Relaxed structures: WMoSi4

The amount of P in WMoSi4 was varied, by putting it in place of one Si atom (site 8 of 8) in cells of 36 and 18 atoms. In each cell the atoms and the lattice relaxed.

P substituting for Si (site 8 of 8) in WMoSi4 (P2), 4.17% P, relaxed in r2SCAN (VASP):
36
Lattice="-4.5716 0 -6.5953 4.5953 0 -6.612 -4.5834 -7.9378 0.0083" pbc="T T T"
Si -5.697 -7.293 -10.963
Mo -3.42 -5.966 -11.023
Si -1.139 -4.624 -10.989
Si -3.398 -3.33 -11.01
W -1.125 -1.985 -11
Si 1.144 -0.656 -11.006
Si -3.443 -7.276 -8.804
Mo -1.128 -5.966 -8.78
Mo -5.708 -5.947 -8.8
Si -3.409 -4.624 -8.813
Si -1.15 -3.33 -8.792
W -3.423 -1.985 -8.802
W 1.162 -1.977 -8.794
Si -1.108 -0.651 -8.793
W -6.885 -7.913 -6.596
W -2.258 -7.913 -6.595
Si -4.572 -6.632 -6.595
P 0.012 -6.631 -6.604
Si -6.835 -5.261 -6.594
Si -2.308 -5.261 -6.597
Mo -4.572 -3.966 -6.595
Mo 0.012 -4 -6.604
Si -2.277 -2.685 -6.604
Si 2.301 -2.685 -6.603
Si -4.572 -1.319 -6.595
Si 0.012 -1.281 -6.604
Si -5.7 -7.276 -4.387
Mo -3.435 -5.947 -4.391
Si -1.162 -4.612 -4.393
Si -3.413 -3.318 -4.399
W -1.139 -1.977 -4.413
Si 1.131 -0.651 -4.415
Si -3.446 -7.293 -2.228
Si -3.409 -4.612 -2.202
Si -1.159 -3.318 -2.197
Si -1.12 -0.656 -2.201

P substituting for Si (site 8 of 8) in WMoSi4 (P2), 4.17% P, relaxed in PBE (VASP):
36
Lattice="-4.6008 0 -6.6299 4.6251 0 -6.6469 -4.613 -7.9903 0.0085" pbc="T T T"
Mo -3.441 -6.005 -11.077
Si -3.421 -3.353 -11.068
W -1.133 -1.997 -11.061
Si 1.15 -0.657 -11.064
Si -5.731 -7.338 -11.022
Si -1.146 -4.655 -11.048
Si -3.467 -7.323 -8.85
Si -3.43 -4.655 -8.858
Mo -5.746 -5.988 -8.846
Mo -1.136 -6.005 -8.829
Si -1.156 -3.353 -8.838
W -3.443 -1.997 -8.846
W 1.17 -1.99 -8.839
Si -1.116 -0.653 -8.84
W -6.93 -7.962 -6.628
W -2.272 -7.962 -6.631
Si -4.601 -6.671 -6.63
P 0.012 -6.667 -6.638
Si -6.882 -5.299 -6.629
Si -2.32 -5.299 -6.631
Mo -4.601 -3.995 -6.63
Mo 0.012 -4.035 -6.638
Si -2.292 -2.707 -6.638
Si 2.316 -2.707 -6.639
Si -4.601 -1.326 -6.63
Si 0.012 -1.288 -6.638
Si -5.735 -7.323 -4.409
Mo -3.456 -5.988 -4.414
Si -1.168 -4.646 -4.416
Si -3.435 -3.343 -4.422
W -1.145 -1.99 -4.438
Si 1.14 -0.653 -4.437
Si -3.471 -7.338 -2.238
Si -3.433 -4.646 -2.214
Si -1.166 -3.343 -2.207
Si -1.126 -0.657 -2.213

P substituting for Si (site 8 of 8) in WMoSi4 (P2), 8.33% P, relaxed in r2SCAN (VASP):
18
Lattice="-4.5766 0 0.0172 0.0246 0 -6.6142 0 -7.9476 0" pbc="T T T"
Si -1.113 -7.3 -4.372
Mo -3.425 -5.971 -4.414
Si -1.149 -4.621 -4.385
Si -3.393 -3.328 -4.407
W -1.129 -1.981 -4.41
Si -3.44 -0.658 -4.402
Si -3.439 -7.3 -2.225
Mo -1.127 -5.971 -2.183
Si -3.403 -4.621 -2.212
Si -1.159 -3.328 -2.19
W -3.423 -1.981 -2.187
Si -1.112 -0.658 -2.195
W -2.288 -7.911 0.009
P 0 -6.646 0
Si -2.288 -5.248 0.009
Mo 0 -3.988 0
Si -2.288 -2.684 0.009
Si 0 -1.308 0

P substituting for Si (site 8 of 8) in WMoSi4 (P2), 8.33% P, relaxed in PBE (VASP):
18
Lattice="-4.6065 0 0.0173 0.0248 0 -6.6506 0 -7.9943 0" pbc="T T T"
Si -1.119 -7.338 -4.398
Mo -3.448 -6.007 -4.436
Si -1.156 -4.652 -4.411
Si -3.416 -3.349 -4.431
W -1.137 -1.993 -4.437
Si -3.462 -0.66 -4.426
Si -3.463 -7.338 -2.235
Mo -1.134 -6.007 -2.197
Si -3.425 -4.652 -2.223
Si -1.165 -3.349 -2.202
W -3.445 -1.993 -2.196
Si -1.12 -0.66 -2.207
W -2.303 -7.953 0.009
P 0 -6.675 0
Si -2.303 -5.285 0.009
Mo 0 -4.018 0
Si -2.303 -2.706 0.009
Si 0 -1.31 0
